Relaxed structures: Ge3N4

In Ge3N4, one N atom in 16 was replaced by C or O. All runs used one cell of 28 atoms, in which the atoms and the lattice relaxed.

C substituting for N in Ge3N4 (Fd-3m), 1 in 16, spin-polarized, relaxed in PBEsol (Quantum ESPRESSO):
28
Lattice="-0.018 4.14 -4.14 0 4.1112 4.1112 8.2748 -0.0179 0.0179" pbc="T T T"
Ge 4.108 4.124 -4.124
N 0.955 3.171 -3.171
N 7.309 5.069 -3.157
Ge 7.248 3.085 -3.085
Ge 1.017 5.162 -3.112
N 5.233 3.021 -3.021
N 3.005 5.218 -3.042
Ge 2.047 2.074 -2.074
Ge 6.209 6.176 -2.065
N 5.231 1.077 -1.077
N 7.175 3.01 -1.097
N 1.087 5.228 -1.117
Ge 1.017 7.223 -1.051
N 3.005 7.153 -1.107
N 0.961 0.968 -0.968
Ge 7.24 1.013 -1.013
Ge 5.154 3.102 -1.037
N 3.141 3.166 -0.992
N 5.09 5.09 -0.979
Ge 3.081 5.158 -1.047
N 7.309 7.268 -0.958
Ge -0.001 4.125 -0.014
N 3.141 5.104 0.945
Ge 3.097 3.096 1.016
C 5.1 3.135 0.976
Ge 5.154 5.148 1.01
N 1.102 3.02 1.091
N 7.175 5.208 1.101

O substituting for N in Ge3N4 (Fd-3m), 1 in 16, relaxed in PBEsol (Quantum ESPRESSO):
28
Lattice="-0.0093 4.1341 -4.1341 0 4.1394 4.1394 8.2572 -0.0093 0.0093" pbc="T T T"
N 0.97 3.162 -3.162
N 7.286 5.079 -3.155
Ge 7.236 3.087 -3.087
Ge 1.024 5.161 -3.097
N 5.212 3.049 -3.049
Ge 2.068 2.058 -2.058
Ge 6.25 6.144 -2.004
N 5.214 1.106 -1.106
N 7.134 3.025 -1.084
Ge 5.145 3.108 -1.091
N 1.089 5.233 -1.094
N 0.968 0.964 -0.964
Ge 7.219 1.025 -1.025
Ge 3.085 5.175 -1.036
Ge 1.024 7.236 -1.022
N 3.176 3.167 -0.944
N 5.099 5.078 -0.938
N 7.286 7.294 -0.939
Ge 4.11 0.016 -0.016
Ge 8.232 4.131 0.008
Ge 3.015 3.115 1.024
O 5.135 3.131 1.008
N 3.176 5.084 0.972
Ge 5.145 5.231 1.032
N 3.042 1.12 1.104
N 1.071 3.035 1.104
N 7.134 5.223 1.115
N 3.042 3.035 3.02
